GaBAl3N5 (Cm)

This crystal was derived from Ga2Al3N5 (Imm2; itself made from AlN by substitution) by replacing 50% of the Ga by B in an ordered pattern.

Method
VASP relaxed the cell in r2SCAN, with PBE PAW potentials (B, N, Al, Ga_d), a 520 eV cutoff, Gaussian smearing of 0.02 eV. That geometry also served for the hybrid HSE06 (VASP). A copy was also relaxed with PBEsol (VASP).

Computing times, on virtual CPUs of a shared Intel Xeon server
Method | k-points | One run
r2SCAN (VASP) | 8×8×8 | not given
PBEsol (VASP) | 8×8×8 | not given
MS-B86bl (VASP) | 8×8×8 | not given
MS2 (GPAW) | 8×8×8 | 11 min on 6 CPUs
HSE06 (VASP) | 4×4×4 | not given
DD-RSH-CAM (VASP) | 4×4×4 | not given
One run is the wall time to compute the 10-atom cell from scratch, at fixed geometry with those k-points, plus any analysis of its bands, orbitals and charges, which differs between methods. One run of DD-RSH-CAM (VASP) leaves out the run for its permittivity.

A machine-learned potential finds that this structure, once disturbed, distorts and gains at least 29 meV per atom.

Properties
Band gap (eV): r2SCAN gives 3.58, HSE06 gives 4.28, PBEsol gives 2.90
Formation energy (eV/atom): r2SCAN gives −1.238, PBEsol gives −1.137
Volume per atom (Å³): r2SCAN gives 9.65, PBEsol gives 9.66
Mean static permittivity: PBEsol gives 21.1
Harmonic-mean electron mass (m_e): r2SCAN gives 0.386, PBEsol gives 0.384

In r2SCAN the gap is direct; the valence edge is mainly N p.

Stability
At 0 K, r2SCAN finds a vibration that is very soft or unstable.

Structure
{"space_group": "Cm (No. 8)", "abc_angstrom": [15.673, 3.013, 4.247], "angles": [90, 105.65, 90], "sites": [["N", "2a", 0.8122, 0, 0.5785], ["N", "2a", 0.2036, 0, 0.9654], ["N", "2a", 0.5999, 0, 0.3814], ["N", "2a", 0.9845, 0, 0.7461], ["N", "2a", 0.4, 0, 0.0986], ["Al", "2a", 0.3073, 0, 0.3054], ["Al", "2a", 0.7058, 0, 0.7134], ["Al", "2a", 0.4926, 0, 0.4886], ["B", "2a", 0.8991, 0, 0.8737], ["Ga", "2a", 0.0951, 0, 0.0988]]}